Relaxed structures: Bi2O2Se

In Bi2O2Se, one O atom in 10 was replaced by N or F. All runs used one cell of 25 atoms, in which the atoms and the lattice relaxed.

Bi2O2Se (I4/mmm), relaxed in PBE (CP2K):
{"group": "I4/mmm", "cell": {"a": 3.958, "c": 12.495}, "sites": [["Bi", "4e", 0, 0, 0.3534], ["O", "4d", 0, 0.5, 0.25], ["Se", "2a", 0, 0, 0]]}

N substituting for O in Bi2O2Se (I4/mmm), 1 in 10, spin-polarized, relaxed in PBE (CP2K):
{"group": "I-4", "cell": {"a": 8.876, "c": 12.626}, "sites": [["Bi", "4f", 0, 0.5, 0.1002], ["Bi", "8g", 0.096, 0.1904, 0.898], ["Bi", "8g", 0.0972, 0.2027, 0.6004], ["N", "2a", 0, 0, 0], ["O", "2b", 0, 0, 0.5], ["O", "8g", 0.1007, 0.6946, 0], ["O", "8g", 0.1014, 0.7019, 0.4974], ["Se", "2d", 0, 0.5, 0.75], ["Se", "8g", 0.0941, 0.1955, 0.2445]]}

F substituting for O in Bi2O2Se (I4/mmm), 1 in 10, relaxed in PBEsol (VASP):
{"group": "I-4", "cell": {"a": 8.706, "c": 12.136}, "sites": [["Bi", "4e", 0, 0, 0.1451], ["Bi", "8g", 0.1052, 0.6978, 0.3535], ["Bi", "8g", 0.1088, 0.7127, 0.6404], ["F", "2d", 0, 0.5, 0.75], ["O", "2c", 0, 0.5, 0.25], ["O", "8g", 0.0969, 0.1992, 0.2522], ["O", "8g", 0.0987, 0.2047, 0.7502], ["Se", "2b", 0, 0, 0.5], ["Se", "8g", 0.1032, 0.7013, 0.004]]}

F substituting for O in Bi2O2Se (I4/mmm), 1 in 10, relaxed in PBE (CP2K):
{"group": "I-4", "cell": {"a": 8.901, "c": 12.489}, "sites": [["Bi", "4e", 0, 0, 0.1457], ["Bi", "8g", 0.1053, 0.6977, 0.3527], ["Bi", "8g", 0.1104, 0.7137, 0.6417], ["F", "2d", 0, 0.5, 0.75], ["O", "2c", 0, 0.5, 0.25], ["O", "8g", 0.0968, 0.1992, 0.2521], ["O", "8g", 0.0991, 0.2043, 0.7502], ["Se", "2b", 0, 0, 0.5], ["Se", "8g", 0.1062, 0.7035, 0.006]]}
